WRu3 (R-3m)

WRu3 was modelled from WMo3 (R-3m; itself made from Mo by substitution) by replacing Mo by Ru.

Method
We optimised the atoms and lattice with plane-wave r2SCAN in VASP, keeping the symmetry. For comparison we relaxed it with the machine-learned potential PET-OMAD-S.

Computing times, on virtual CPUs of a shared server
Method | k-points | One run
r2SCAN (VASP) | 15×15×15 | not given
r2SCAN (GPAW) | 15×15×15 | 5.8 min on 8 CPUs
r2SCAN+rVV10 (VASP) | 15×15×15 | not given
PET-OMAD-S | n/a | under 1 s on 1 CPU
One run is the wall time to compute the 4-atom cell from scratch, at fixed geometry with those k-points, plus any analysis of its bands, orbitals and charges, which differs between methods.

A machine-learned potential finds that this structure, once disturbed, distorts and gains at least 403 meV per atom. The density of states is a broadened average over interpolated bands, and can be 20% or more from the value at the Fermi level itself. The Fermi velocity is from interpolated bands, which at times puts it 10 to 20% too low.

Structure
The crystal is trigonal (R-3m). Its primitive cell in fractional coordinates:
a, b, c = 2.673, 5.071, 5.071 Å; α, β, γ = 116.98°, 79.88°, 79.88°
Ru 0 0 0.5
Ru 0 0.5 0
Ru 0.5 0.5 0.5
W 0.5 0 0

Properties
Method | Formation energy (eV/atom) | Volume per atom (Å³) | Density of states at E_F (states/eV per atom) | Mean Fermi velocity (10⁵ m/s)
r2SCAN | 0.415 | 14.42 | 1.42 | 3.3
PET-OMAD-S | 0.392 | 14.16 | n/a | n/a

It has no band gap in r2SCAN, and the states at the Fermi level are mainly Ru d.

Stability
At 0 K, PET-OMAD-S finds it unstable against strain. In r2SCAN it is unstable against its elements.